Relaxed structures: LaNbO4

Biaxial strain was applied to LaNbO4 in the (001) plane. Positive strain is tensile. The atoms and the rest of the lattice relaxed, so that the only stress is the imposed one.

LaNbO4 (I41/a), +0.5% biaxial strain in the (001) plane, relaxed in PBE:
{"group": "I4_1/a", "origin": 2, "cell": {"a": 5.459, "c": 11.687}, "sites": [["La", "4b", 0, 0.25, 0.625], ["Nb", "4a", 0, 0.25, 0.125], ["O", "16f", 0.1572, 0.0047, 0.2102]]}

LaNbO4 (I41/a), +1% biaxial strain in the (001) plane, relaxed in PBE:
{"group": "I4_1/a", "origin": 2, "cell": {"a": 5.487, "c": 11.636}, "sites": [["La", "4b", 0, 0.25, 0.625], ["Nb", "4a", 0, 0.25, 0.125], ["O", "16f", 0.1562, 0.005, 0.2103]]}
